Relaxed structures from a DFT study of La on Si's site in Si3N4 (P31c)

They can include metastable forms and reference structures, such as a clean host or a free molecule. Learned potentials proposed many of the starting structures, and made any amorphous part.

A periodic cell (LaN48Si35, charge -1), relaxed in r2SCAN:
84
Lattice="3.8763 -6.7139 5.6197 -7.7525 0 5.6197 -3.8763 -6.7139 -5.6197" pbc="T T T"
N -3.857 -6.712 -4.002
N -2.67 -8.842 -2.617
N -6.337 -6.731 -2.565
N -2.639 -4.552 -2.617
N -1.641 -11.293 -1.44
N -4.998 -9.317 -1.279
N -1.025 -6.35 -1.284
N -1.133 -2.638 -1.294
Si -3.511 -8.293 -1.198
N -3.881 -6.622 -1.223
N -8.782 -6.399 -1.24
Si -5.508 -6.121 -1.153
Si -2.541 -5.536 -1.199
N -5.626 -4.398 -1.145
Si -6.199 -9.544 -0.013
Si -7.962 -7.25 0.022
Si -0.203 -7.311 -0.045
Si -2.266 -2.903 -0.01
Si -5.22 -3.265 0.061
La -3.306 -10.965 0.185
N -2.771 -8.697 0.22
N -6.301 -6.772 0.227
N -2.646 -4.571 0.227
N -5.541 -9.044 1.541
N -8.756 -7.031 1.543
N -1.021 -6.999 1.509
N -1.663 -2.302 1.518
Si 0.234 -11.675 1.621
Si -10.303 -7.826 1.631
Si -2.531 -7.832 1.617
N -4.997 -4.069 1.57
Si -1.603 -0.556 1.643
N -1.282 -10.984 1.685
Si -5.469 -7.284 1.666
N -3.861 -6.682 1.694
Si -3.534 -5.004 1.652
N -7.732 -4.471 2.48
N 0.043 -4.478 2.518
N -3.861 -11.178 2.603
Si -7.963 -6.158 2.821
Si -0.182 -6.193 2.765
Si -6.168 -3.823 2.81
Si 1.657 -3.818 2.803
Si -9.101 -3.433 2.756
Si -1.304 -3.43 2.788
Si -4.09 -12.895 2.877
Si -2.23 -10.506 2.941
Si -5.245 -10.134 2.881
N -6.481 -11.331 3.033
N 1.393 -6.862 3.004
N -6.307 -6.667 3.029
N -2.596 -4.575 3.032
N -6.507 -2.132 3.021
N -2.629 -8.818 3.057
Si 2.301 -6.232 4.33
N -5.535 -4.38 4.332
N -4.988 -9.341 4.372
N -0.976 -6.368 4.36
Si -2.547 -5.58 4.438
Si -7.411 -1.732 4.443
Si -6.458 -12.288 4.49
Si -3.549 -8.404 4.468
N -3.857 -6.693 4.477
Si -5.5 -6.115 4.469
N -7.665 -8.845 5.117
N 0.021 -8.983 5.308
N -3.876 -2.215 5.272
Si -6.282 -9.571 5.583
Si -0.215 -7.328 5.612
Si -5.217 -3.257 5.6
N 1.432 -6.746 5.806
N -2.582 -4.554 5.839
N -6.491 -2.12 5.832
N -6.547 -11.285 5.854
N -2.583 -8.775 5.852
N -6.322 -6.617 5.869
N -5.517 -9.031 7.099
N -4.975 -4.049 7.114
Si -5.505 -7.312 7.211
N -0.998 -6.981 7.155
Si -2.549 -7.804 7.278
N -3.866 -6.69 7.266
Si -3.536 -4.993 7.266
N -3.834 -6.768 10.055

A periodic cell (LaN48Si35, charge +1), relaxed in r2SCAN:
84
Lattice="3.8763 -6.7139 5.6197 -7.7525 0 5.6197 -3.8763 -6.7139 -5.6197" pbc="T T T"
N -3.872 -6.65 -4.023
N -2.672 -8.821 -2.625
N -6.293 -6.643 -2.642
N -2.55 -4.622 -2.598
N -1.632 -11.254 -1.445
N -5.013 -9.29 -1.294
N -8.738 -6.386 -1.313
N -5.506 -4.324 -1.323
N -1.111 -2.629 -1.274
Si -3.525 -8.268 -1.211
N -3.891 -6.612 -1.232
N -1.047 -6.566 -1.246
Si -5.5 -6.066 -1.208
Si -2.513 -5.597 -1.165
Si -6.223 -9.533 -0.036
Si -7.968 -7.23 -0.018
Si -5.201 -3.241 0.001
Si -2.257 -2.898 -0.02
La -3.423 -10.921 0.055
Si -0.391 -7.502 0.146
N -2.74 -8.643 0.214
N -6.322 -6.704 0.174
N -2.628 -4.568 0.213
N -0.091 -9.226 0.513
N -0.84 -10.363 1.438
N -5.538 -9.016 1.5
N -8.767 -7.024 1.516
N -5.022 -4.055 1.518
N -1.662 -2.278 1.503
Si 0.411 -11.672 1.594
Si -10.307 -7.812 1.612
Si -2.647 -7.739 1.623
Si -5.518 -7.253 1.617
N -1.142 -6.903 1.574
Si -3.554 -4.964 1.632
Si -1.601 -0.546 1.599
N -3.936 -6.62 1.677
N -3.751 -11.106 2.494
N 0.026 -4.454 2.543
N -7.704 -4.547 2.561
Si -4.054 -12.847 2.811
Si -2.101 -10.301 2.801
Si -5.215 -10.105 2.833
Si -0.21 -6.162 2.783
Si -6.155 -3.85 2.813
Si 1.645 -3.805 2.781
Si -9.012 -3.48 2.835
Si -1.333 -3.406 2.777
Si -7.981 -6.234 2.852
N -6.436 -11.322 2.984
N -2.694 -8.728 3.044
N -6.347 -6.762 3.024
N 1.382 -6.84 2.968
N -2.629 -4.548 3.023
N -6.494 -2.151 3.011
Si 2.323 -6.204 4.295
Si -6.403 -12.307 4.421
N -5.086 -9.312 4.369
N -0.998 -6.34 4.363
Si -2.593 -5.566 4.423
N -5.576 -4.444 4.359
Si -7.392 -1.722 4.431
Si -3.594 -8.382 4.482
N -3.907 -6.688 4.483
Si -5.574 -6.201 4.464
N 0.043 -8.956 5.285
N -3.893 -2.207 5.254
Si -0.213 -7.307 5.592
Si -5.227 -3.269 5.587
N -6.388 -11.364 5.832
Si -6.147 -9.67 5.751
N -2.586 -8.781 5.816
N -6.409 -6.997 5.783
N 1.436 -6.681 5.779
N -2.597 -4.541 5.82
N -6.495 -2.112 5.827
N -0.994 -6.961 7.126
N -4.995 -4.069 7.1
N -5.326 -9.096 7.163
Si -5.494 -7.385 7.229
N -3.877 -6.699 7.244
Si -3.539 -4.999 7.24
Si -2.543 -7.817 7.262
N -3.813 -6.751 10.025

A periodic cell (LaN48Si35, charge +3), relaxed in r2SCAN:
84
Lattice="3.8763 -6.7139 5.6197 -7.7525 0 5.6197 -3.8763 -6.7139 -5.6197" pbc="T T T"
N -3.85 -6.686 -4.005
N -2.679 -8.855 -2.687
N -6.303 -6.725 -2.566
N -2.65 -4.548 -2.616
N -1.649 -11.263 -1.418
Si -3.557 -8.32 -1.357
N -4.956 -9.343 -1.255
N -1 -6.283 -1.286
N -1.118 -2.637 -1.254
N -3.854 -6.67 -1.189
N -8.769 -6.389 -1.239
Si -2.582 -5.507 -1.2
N -5.578 -4.41 -1.16
Si -5.505 -6.133 -1.143
N -1.164 -8.472 -0.529
Si -6.193 -9.556 -0.008
N -2.339 -8.528 0.043
Si -7.959 -7.269 0.013
Si -2.26 -2.899 0.016
Si -0.269 -7.023 0.083
Si -5.195 -3.281 0.063
La -3.339 -10.994 0.166
N -6.296 -6.784 0.226
N -2.637 -4.577 0.233
N -5.429 -9.059 1.509
N -8.758 -7.019 1.531
N -1.657 -2.296 1.533
Si 0.217 -11.66 1.634
N -1.266 -10.896 1.618
Si -10.298 -7.813 1.583
Si -5.456 -7.299 1.641
N -1.006 -6.905 1.605
N -4.999 -4.092 1.573
Si -1.591 -0.558 1.639
Si -2.483 -7.738 1.722
N -3.84 -6.701 1.655
Si -3.53 -4.992 1.659
N -7.727 -4.48 2.474
N 0.049 -4.474 2.524
N -3.829 -11.193 2.597
Si -5.219 -10.174 2.832
Si -7.935 -6.164 2.771
Si -6.154 -3.827 2.815
Si 1.659 -3.837 2.78
Si -1.305 -3.44 2.775
Si -4.065 -12.921 2.882
Si -2.194 -10.53 2.933
Si -0.144 -6.148 2.865
Si -9.072 -3.467 2.872
N -6.487 -11.312 3.021
N -2.615 -8.831 3.023
N 1.422 -6.851 2.999
N -6.312 -6.737 3.015
N -2.591 -4.579 3.04
N -6.509 -2.144 3.014
N -4.955 -9.335 4.347
Si 2.326 -6.216 4.338
N -5.569 -4.428 4.346
Si -6.448 -12.317 4.432
N -0.959 -6.352 4.406
Si -5.494 -6.156 4.425
Si -7.39 -1.733 4.443
Si -3.477 -8.368 4.453
N -3.846 -6.695 4.456
Si -2.539 -5.564 4.453
N 0.034 -8.988 5.312
N -3.862 -2.234 5.28
Si -0.198 -7.344 5.635
Si -5.213 -3.28 5.593
Si -5.684 -9.864 5.741
N -6.552 -11.265 5.819
N -2.577 -8.796 5.84
N -6.336 -6.859 5.786
N 1.44 -6.718 5.808
N -6.466 -2.119 5.814
N -2.56 -4.556 5.853
N -4.992 -4.096 7.098
N -5.454 -9.066 7.171
Si -5.475 -7.324 7.234
N -0.981 -6.989 7.165
N -3.858 -6.707 7.241
Si -2.526 -7.817 7.277
Si -3.536 -5.005 7.25
N -3.822 -6.765 10.051

A periodic cell (LaN48Si35, charge +3, atomic moments summing to 1.4 μB), relaxed in r2SCAN:
84
Lattice="3.8763 -6.7139 5.6197 -7.7525 0 5.6197 -3.8763 -6.7139 -5.6197" pbc="T T T"
N -3.845 -6.69 -4.004
N -2.598 -8.828 -2.637
N -6.311 -6.72 -2.574
N -2.647 -4.539 -2.622
N -1.645 -11.255 -1.418
Si -3.515 -8.281 -1.317
N -8.771 -6.387 -1.252
N -1.015 -6.299 -1.31
N -1.118 -2.627 -1.253
N -4.922 -9.33 -1.247
N -3.864 -6.64 -1.198
Si -5.508 -6.123 -1.154
Si -2.57 -5.503 -1.204
N -5.593 -4.4 -1.163
N -1.106 -8.76 -0.232
Si -6.183 -9.542 -0.014
Si -7.958 -7.262 0.002
Si -0.296 -7.069 0.017
Si -2.257 -2.896 0.02
N -2.413 -8.604 0.104
Si -5.199 -3.28 0.063
La -3.357 -11.026 0.181
N -6.296 -6.781 0.215
N -2.627 -4.574 0.234
N -5.433 -9.05 1.509
N -8.755 -7.001 1.515
N -1.648 -2.289 1.538
Si 0.217 -11.661 1.636
N -1.275 -10.918 1.617
Si -10.285 -7.806 1.592
Si -5.463 -7.29 1.635
N -1.011 -6.923 1.564
N -4.994 -4.088 1.572
Si -1.591 -0.55 1.637
Si -2.504 -7.756 1.716
N -3.841 -6.698 1.653
Si -3.525 -4.987 1.655
N -7.727 -4.463 2.458
N 0.06 -4.456 2.527
N -3.835 -11.186 2.587
Si -5.221 -10.167 2.83
Si -7.944 -6.145 2.767
Si -0.153 -6.141 2.835
Si -6.156 -3.822 2.81
Si 1.674 -3.822 2.778
Si -1.299 -3.424 2.786
Si -4.068 -12.915 2.869
Si -2.2 -10.527 2.926
Si -9.071 -3.458 2.87
N -6.49 -11.307 3.019
N -2.613 -8.827 3.033
N 1.418 -6.832 2.985
N -6.319 -6.726 3.005
N -2.582 -4.572 3.037
N -6.503 -2.135 3.018
N -4.96 -9.332 4.348
Si 2.326 -6.219 4.335
N -5.57 -4.425 4.343
Si -6.448 -12.314 4.429
N -0.961 -6.355 4.384
Si -5.503 -6.155 4.417
Si -2.54 -5.561 4.447
Si -7.386 -1.731 4.449
Si -3.479 -8.364 4.455
N -3.852 -6.689 4.452
N 0.034 -8.989 5.314
N -3.858 -2.229 5.271
Si -0.201 -7.344 5.622
Si -5.21 -3.275 5.586
Si -5.685 -9.866 5.744
N -6.553 -11.267 5.817
N -2.579 -8.792 5.843
N -6.358 -6.878 5.762
N 1.439 -6.719 5.798
N -2.55 -4.549 5.846
N -6.469 -2.122 5.828
N -0.99 -6.976 7.149
N -4.987 -4.09 7.09
N -5.462 -9.056 7.171
Si -5.488 -7.317 7.215
N -3.867 -6.701 7.232
Si -3.532 -5.001 7.244
Si -2.532 -7.81 7.276
N -3.823 -6.762 10.049

A periodic cell (LaN48Si35, atomic moments summing to 0.7 μB), relaxed in r2SCAN:
84
Lattice="3.8763 -6.7139 5.6197 -7.7525 0 5.6197 -3.8763 -6.7139 -5.6197" pbc="T T T"
N -3.863 -6.71 -4.001
N -2.66 -8.841 -2.624
N -6.337 -6.727 -2.567
N -2.643 -4.553 -2.614
N -1.63 -11.273 -1.436
N -4.98 -9.316 -1.268
N -1.039 -6.351 -1.29
N -1.138 -2.634 -1.286
Si -3.491 -8.29 -1.207
N -3.885 -6.628 -1.22
N -8.787 -6.396 -1.239
Si -5.513 -6.127 -1.152
Si -2.561 -5.531 -1.196
N -5.616 -4.401 -1.143
Si -6.196 -9.547 -0.013
Si -7.969 -7.255 0.02
Si -0.274 -7.245 -0.013
Si -2.27 -2.901 -0.001
Si -5.218 -3.267 0.065
La -3.317 -10.948 0.174
N -2.639 -8.665 0.175
N -6.309 -6.775 0.224
N -2.646 -4.572 0.23
N -5.514 -9.045 1.533
N -8.767 -7.024 1.538
N -1.025 -6.997 1.535
N -1.665 -2.302 1.525
Si 0.228 -11.682 1.635
Si -10.308 -7.827 1.623
Si -2.542 -7.829 1.62
N -5.004 -4.075 1.574
Si -1.607 -0.56 1.644
N -1.273 -10.952 1.68
Si -5.474 -7.284 1.656
N -3.866 -6.685 1.686
Si -3.538 -5.002 1.655
N -7.737 -4.474 2.484
N 0.039 -4.477 2.515
N -3.858 -11.181 2.608
Si -7.966 -6.159 2.809
Si -0.183 -6.18 2.788
Si -6.173 -3.824 2.812
Si 1.65 -3.82 2.796
Si -9.098 -3.441 2.783
Si -1.305 -3.427 2.794
Si -4.093 -12.901 2.878
Si -5.243 -10.143 2.868
N -6.491 -11.323 3.032
Si -2.228 -10.509 2.951
N -2.643 -8.822 3.048
N 1.396 -6.846 2.999
N -6.318 -6.688 3.024
N -2.598 -4.575 3.034
N -6.515 -2.134 3.02
Si 2.304 -6.219 4.333
N -5.553 -4.394 4.337
N -4.999 -9.332 4.366
N -0.979 -6.368 4.366
Si -5.505 -6.126 4.45
Si -2.549 -5.576 4.442
Si -7.413 -1.732 4.444
Si -6.463 -12.294 4.479
Si -3.542 -8.396 4.466
N -3.863 -6.693 4.473
N -7.589 -8.803 5.096
N 0.02 -8.979 5.313
N -3.876 -2.221 5.277
Si -6.185 -9.62 5.62
Si -0.215 -7.324 5.617
Si -5.221 -3.265 5.599
N -6.571 -11.279 5.848
N -2.588 -8.78 5.848
N -6.342 -6.709 5.828
N 1.431 -6.732 5.807
N -2.582 -4.555 5.842
N -6.491 -2.121 5.828
N -5.517 -9.039 7.119
N -4.988 -4.069 7.108
Si -5.504 -7.318 7.219
N -1.002 -6.981 7.156
Si -2.549 -7.809 7.277
N -3.871 -6.696 7.259
Si -3.541 -4.997 7.261
N -3.837 -6.766 10.054

A periodic cell (LaN48Si35, charge +2, atomic moments summing to 0.7 μB), relaxed in r2SCAN:
84
Lattice="3.8763 -6.7139 5.6197 -7.7525 0 5.6197 -3.8763 -6.7139 -5.6197" pbc="T T T"
N -3.845 -6.692 -4.01
N -2.625 -8.839 -2.655
N -6.313 -6.724 -2.572
N -2.65 -4.539 -2.621
N -1.647 -11.292 -1.431
Si -3.462 -8.292 -1.282
N -1.005 -6.258 -1.296
N -1.118 -2.637 -1.259
N -4.919 -9.317 -1.242
N -3.857 -6.648 -1.202
N -8.776 -6.39 -1.243
Si -5.496 -6.133 -1.153
Si -2.564 -5.507 -1.199
N -5.59 -4.406 -1.155
N -0.986 -8.693 -0.358
Si -6.176 -9.544 -0.016
Si -7.958 -7.261 0.011
Si -0.321 -7.104 0.037
Si -2.259 -2.896 0.019
N -2.346 -8.6 0.084
Si -5.198 -3.28 0.064
La -3.317 -10.982 0.163
N -6.295 -6.78 0.218
N -2.642 -4.567 0.233
N -5.445 -9.049 1.514
N -8.756 -7.005 1.525
N -1.648 -2.293 1.536
Si 0.217 -11.666 1.639
N -1.273 -10.927 1.643
Si -10.288 -7.813 1.598
Si -5.459 -7.286 1.64
N -1.032 -6.878 1.584
N -4.994 -4.086 1.576
Si -1.589 -0.556 1.639
Si -2.488 -7.763 1.668
N -3.844 -6.699 1.656
Si -3.522 -4.994 1.659
N -7.723 -4.466 2.451
N 0.058 -4.458 2.526
N -3.838 -11.189 2.604
Si -5.224 -10.166 2.831
Si -7.95 -6.146 2.785
Si -0.159 -6.14 2.836
Si -6.158 -3.827 2.811
Si 1.671 -3.828 2.792
Si -1.288 -3.42 2.794
Si -4.071 -12.916 2.878
Si -2.204 -10.521 2.94
Si -9.072 -3.466 2.857
N -6.489 -11.313 3.018
N -2.621 -8.823 3.02
N 1.402 -6.86 2.985
N -6.319 -6.72 3.008
N -2.586 -4.56 3.044
N -6.507 -2.139 3.014
N -4.973 -9.324 4.343
Si 2.314 -6.233 4.324
N -5.575 -4.424 4.347
Si -6.458 -12.316 4.432
Si -3.484 -8.362 4.445
N -0.963 -6.351 4.393
Si -5.512 -6.157 4.43
Si -2.539 -5.558 4.448
Si -7.389 -1.736 4.446
N -3.854 -6.685 4.457
N 0.031 -8.984 5.318
N -3.856 -2.23 5.277
Si -0.202 -7.336 5.626
Si -5.209 -3.276 5.592
Si -5.755 -9.829 5.721
N -6.565 -11.267 5.816
N -2.582 -8.792 5.837
N -6.362 -6.877 5.77
N 1.442 -6.73 5.804
N -2.56 -4.55 5.849
N -6.465 -2.118 5.821
N -4.989 -4.092 7.096
N -5.468 -9.062 7.16
Si -5.5 -7.322 7.215
N -0.991 -6.984 7.159
N -3.872 -6.705 7.236
Si -3.538 -5.004 7.246
Si -2.537 -7.813 7.273
N -3.828 -6.772 10.044

A periodic cell (LaN48Si35, charge -2, atomic moments summing to 0.5 μB), relaxed in r2SCAN:
84
Lattice="3.8763 -6.7139 5.6197 -7.7525 0 5.6197 -3.8763 -6.7139 -5.6197" pbc="T T T"
N -3.851 -6.714 -4.006
N -2.646 -8.822 -2.615
N -6.337 -6.721 -2.58
N -2.639 -4.561 -2.618
N -1.475 -11.299 -1.492
N -5.033 -9.288 -1.285
N -8.772 -6.385 -1.251
N -1.025 -6.346 -1.28
N -1.138 -2.646 -1.29
Si -3.497 -8.341 -1.175
N -3.878 -6.644 -1.221
Si -5.5 -6.12 -1.168
Si -2.552 -5.548 -1.198
N -5.62 -4.393 -1.167
La -3.337 -11.02 0.042
Si -6.196 -9.544 -0.008
Si -0.212 -7.305 -0.031
Si -7.957 -7.239 0.008
Si -2.278 -2.898 -0.007
Si -5.228 -3.265 0.051
N -6.303 -6.75 0.222
N -2.655 -4.57 0.223
N -2.776 -8.688 0.26
N -8.752 -7.022 1.533
N -1.025 -6.977 1.521
N -1.654 -2.314 1.521
Si 0.233 -11.677 1.615
N -5.583 -9.021 1.554
Si -10.296 -7.823 1.628
Si -2.539 -7.818 1.634
N -5.005 -4.068 1.567
Si -1.595 -0.562 1.639
N -1.275 -10.989 1.67
Si -5.48 -7.272 1.662
N -3.873 -6.667 1.711
Si -3.539 -4.997 1.654
N -7.738 -4.472 2.479
N -3.865 -11.153 2.583
N 0.061 -4.474 2.592
Si -4.09 -12.868 2.849
Si -7.968 -6.158 2.821
Si -0.179 -6.192 2.795
Si -6.173 -3.83 2.81
Si -9.106 -3.436 2.759
Si -1.301 -3.426 2.807
Si -2.241 -10.5 2.904
Si -5.243 -10.127 2.866
Si 1.688 -3.796 2.851
N -6.469 -11.335 3.021
N 1.39 -6.875 3.011
N -6.313 -6.657 3.032
N -2.595 -4.579 3.033
N -6.52 -2.146 3.026
N -2.626 -8.809 3.069
Si 2.318 -6.226 4.323
N -5.534 -4.38 4.33
N -4.998 -9.336 4.366
N -1.002 -6.401 4.367
Si -2.552 -5.585 4.445
Si -7.412 -1.742 4.449
Si -6.457 -12.287 4.48
Si -3.554 -8.407 4.471
N -3.866 -6.696 4.483
Si -5.505 -6.114 4.474
N -7.664 -8.836 5.133
N 0.011 -8.974 5.321
N -3.879 -2.208 5.27
Si -6.283 -9.573 5.582
Si -0.21 -7.307 5.636
Si -5.213 -3.256 5.603
N 1.463 -6.787 5.789
N -2.6 -4.554 5.838
N -6.492 -2.127 5.835
N -6.537 -11.287 5.851
N -2.605 -8.793 5.861
N -6.327 -6.61 5.875
N -5.519 -9.033 7.101
N -4.982 -4.045 7.111
Si -5.511 -7.311 7.216
N -1.008 -7.019 7.177
Si -2.558 -7.818 7.285
N -3.871 -6.694 7.27
Si -3.548 -4.991 7.271
N -3.815 -6.784 10.055

A periodic cell (LaN48Si35, charge -3), relaxed in r2SCAN:
84
Lattice="3.8763 -6.7139 5.6197 -7.7525 0 5.6197 -3.8763 -6.7139 -5.6197" pbc="T T T"
N -3.841 -6.716 -4.008
N -2.619 -8.799 -2.621
N -6.334 -6.714 -2.591
N -2.638 -4.571 -2.625
N -1.357 -11.29 -1.546
N -5.028 -9.288 -1.286
N -8.767 -6.375 -1.26
N -1.025 -6.341 -1.273
N -1.148 -2.655 -1.288
Si -3.473 -8.374 -1.166
N -3.875 -6.655 -1.221
Si -5.493 -6.114 -1.181
Si -2.559 -5.55 -1.197
N -5.615 -4.381 -1.182
La -3.339 -11.073 -0.02
Si -6.181 -9.554 -0.009
Si -0.22 -7.301 -0.017
Si -7.951 -7.231 -0.009
Si -5.235 -3.252 0.046
Si -2.296 -2.874 -0.003
N -6.299 -6.737 0.215
N -2.672 -4.557 0.218
N -2.784 -8.694 0.283
N -8.741 -7.014 1.522
N -1.025 -6.963 1.535
N -1.644 -2.327 1.528
Si 0.231 -11.68 1.607
N -5.602 -9.009 1.558
Si -10.285 -7.816 1.617
Si -2.539 -7.815 1.637
N -5.011 -4.064 1.564
Si -1.583 -0.574 1.638
N -1.266 -10.988 1.659
Si -5.482 -7.266 1.657
N -3.876 -6.659 1.718
Si -3.542 -4.991 1.656
N -7.742 -4.478 2.476
N -3.865 -11.142 2.565
N 0.077 -4.473 2.634
Si -4.089 -12.854 2.824
Si -7.972 -6.159 2.824
Si -0.168 -6.192 2.83
Si -6.179 -3.835 2.808
Si -9.109 -3.44 2.762
Si -1.295 -3.431 2.816
Si -2.246 -10.495 2.874
Si -5.236 -10.124 2.854
Si 1.71 -3.771 2.885
N -6.455 -11.337 3.005
N 1.393 -6.892 3.009
N -6.316 -6.654 3.031
N -2.593 -4.58 3.036
N -6.548 -2.164 3.035
N -2.627 -8.803 3.075
Si 2.304 -6.199 4.321
N -5.534 -4.381 4.325
N -5.01 -9.334 4.361
N -1.016 -6.408 4.382
Si -6.466 -12.291 4.466
Si -3.564 -8.41 4.471
N -3.874 -6.697 4.482
Si -5.51 -6.116 4.476
Si -2.557 -5.59 4.451
Si -7.427 -1.742 4.457
N -7.666 -8.828 5.147
N -0.006 -8.942 5.348
N -3.867 -2.205 5.266
Si -6.29 -9.578 5.579
Si -5.206 -3.251 5.596
Si -0.205 -7.25 5.695
N -6.535 -11.292 5.844
N 1.505 -6.839 5.782
N -2.611 -4.559 5.841
N -6.49 -2.128 5.832
N -2.637 -8.81 5.869
N -6.332 -6.607 5.876
N -5.521 -9.044 7.097
N -4.99 -4.036 7.098
Si -5.517 -7.317 7.215
N -1.036 -7.069 7.226
Si -2.583 -7.837 7.296
N -3.882 -6.699 7.269
Si -3.568 -4.991 7.279
N -3.817 -6.789 10.052

A periodic cell (LaN48Si35, charge -3, atomic moments summing to 0.9 μB), relaxed in r2SCAN:
84
Lattice="3.8763 -6.7139 5.6197 -7.7525 0 5.6197 -3.8763 -6.7139 -5.6197" pbc="T T T"
N -3.846 -6.716 -4.001
N -2.651 -8.82 -2.609
N -6.339 -6.72 -2.579
N -2.627 -4.566 -2.622
N -1.455 -11.271 -1.482
N -5.06 -9.209 -1.282
N -8.779 -6.382 -1.255
N -1.016 -6.346 -1.276
N -1.133 -2.656 -1.279
Si -3.506 -8.326 -1.166
N -3.876 -6.624 -1.223
Si -5.503 -6.109 -1.174
Si -2.543 -5.545 -1.2
N -5.645 -4.384 -1.19
La -3.533 -11.072 -0.077
Si -6.194 -9.532 0.008
Si -0.193 -7.303 -0.029
Si -7.959 -7.229 0.008
Si -5.242 -3.273 0.036
Si -2.26 -2.909 0.024
N -2.789 -8.726 0.249
N -6.307 -6.732 0.225
N -2.647 -4.582 0.224
N -8.746 -7.017 1.54
N -1.013 -6.989 1.518
N -5.027 -4.082 1.549
Si 0.231 -11.675 1.613
N -5.606 -9.002 1.576
Si -10.294 -7.824 1.636
Si -2.533 -7.84 1.606
Si -3.555 -5.009 1.637
N -1.637 -2.334 1.551
Si -1.59 -0.582 1.649
N -1.257 -10.984 1.658
Si -5.478 -7.264 1.663
N -3.869 -6.68 1.692
N -3.875 -11.166 2.537
N -7.735 -4.47 2.481
N 0.061 -4.493 2.628
Si -4.09 -12.872 2.845
Si -7.958 -6.154 2.83
Si -0.164 -6.225 2.816
Si -6.172 -3.827 2.808
Si -9.102 -3.436 2.766
Si -2.253 -10.506 2.852
Si -5.233 -10.124 2.862
Si 1.685 -3.796 2.868
Si -1.318 -3.462 2.876
N -6.47 -11.323 3.028
N -2.634 -8.814 3.049
N 1.412 -6.892 3.01
N -6.298 -6.64 3.037
N -2.642 -4.571 3.01
N -6.527 -2.143 3.024
N -1.014 -6.518 4.346
Si 2.289 -6.192 4.34
N -5.535 -4.367 4.33
N -4.976 -9.335 4.366
Si -2.461 -5.522 4.448
Si -6.472 -12.282 4.479
Si -3.538 -8.376 4.454
N -3.827 -6.662 4.482
Si -5.468 -6.104 4.476
Si -7.418 -1.73 4.452
N -7.635 -8.826 5.124
N 0.022 -9.008 5.346
N -3.878 -2.197 5.28
Si -6.266 -9.575 5.578
Si -0.2 -7.34 5.636
Si -5.211 -3.247 5.604
N 1.464 -6.808 5.806
N -6.488 -2.116 5.834
N -6.523 -11.289 5.854
N -2.605 -8.789 5.853
N -6.306 -6.603 5.873
N -2.62 -4.534 5.874
N -5.505 -9.038 7.1
N -5 -4.034 7.113
Si -5.497 -7.312 7.215
N -1.003 -7.038 7.181
Si -2.558 -7.816 7.279
N -3.865 -6.689 7.277
Si -3.567 -4.979 7.289
N -3.832 -6.775 10.062

A periodic cell (LaN48Si35, charge -1), relaxed in r2SCAN:
84
Lattice="3.8763 -6.7139 5.6197 -7.7525 0 5.6197 -3.8763 -6.7139 -5.6197" pbc="T T T"
N -3.885 -6.736 -3.958
N -2.609 -8.837 -2.625
N -6.315 -6.701 -2.59
N -2.616 -4.639 -2.59
N -5.129 -9.273 -1.356
N -1.508 -11.154 -1.337
N -8.818 -6.439 -1.321
N -1.043 -6.392 -1.262
N -1.173 -2.626 -1.284
Si -3.561 -8.523 -1.22
N -5.481 -4.534 -1.193
N -3.842 -6.809 -1.087
Si -5.487 -6.236 -1.112
Si -2.583 -5.609 -1.134
Si -5.284 -3.192 -0.082
Si -1.355 -10.048 -0.012
Si -6.188 -9.591 -0.032
Si -8.063 -7.309 -0.042
Si -0.085 -7.214 -0.05
Si -2.344 -2.881 -0.035
N -2.777 -9.205 0.053
N -6.457 -6.803 0.17
N -2.721 -4.552 0.212
N -0.654 -6.775 1.437
N -5.538 -9.003 1.517
N -8.831 -6.996 1.495
N -5.018 -3.758 1.549
N -1.709 -2.316 1.494
Si 0.318 -11.748 1.649
N -1.147 -10.84 1.563
Si -10.324 -7.851 1.622
Si -5.7 -7.242 1.636
Si -3.704 -4.818 1.64
Si -1.639 -0.584 1.634
La -2.634 -7.705 1.743
N -4.359 -6.309 1.662
N -3.866 -11.207 2.531
N -7.749 -4.47 2.484
N 0.065 -4.389 2.592
Si -4.085 -12.89 2.804
Si -5.216 -10.152 2.813
Si -8.048 -6.152 2.812
Si -0.073 -6.081 2.796
Si -6.192 -3.762 2.787
Si 1.656 -3.802 2.825
Si -9.111 -3.449 2.808
Si -1.357 -3.436 2.779
Si -2.26 -10.659 2.915
N -6.498 -11.308 3.003
N 1.526 -6.669 3.029
N -2.616 -4.613 2.974
N -6.488 -6.805 3.079
N -6.56 -2.106 3.085
N -2.499 -9.101 3.458
N -3.806 -6.773 4.339
N -0.978 -6.378 4.292
Si -5.452 -6.178 4.334
N -5.548 -4.434 4.278
Si -6.439 -12.297 4.436
N -5.079 -9.343 4.355
Si 2.314 -6.138 4.448
Si -2.524 -5.595 4.403
Si -7.457 -1.715 4.479
Si -3.583 -8.499 4.568
N -0.013 -8.91 5.22
N -7.779 -8.942 5.343
N -3.918 -2.279 5.301
Si -6.216 -9.6 5.635
Si -0.199 -7.239 5.582
Si -5.249 -3.328 5.593
N -6.161 -6.797 5.742
N -6.548 -11.299 5.837
N 1.441 -6.713 5.823
N -2.649 -4.585 5.801
N -6.524 -2.162 5.841
N -2.709 -8.833 5.966
N -0.997 -7.025 7.133
N -5.022 -4.122 7.122
N -5.577 -9.032 7.164
Si -5.464 -7.292 7.24
Si -3.54 -5.016 7.234
Si -2.528 -7.826 7.32
N -3.834 -6.707 7.266
N -3.84 -6.735 10.114
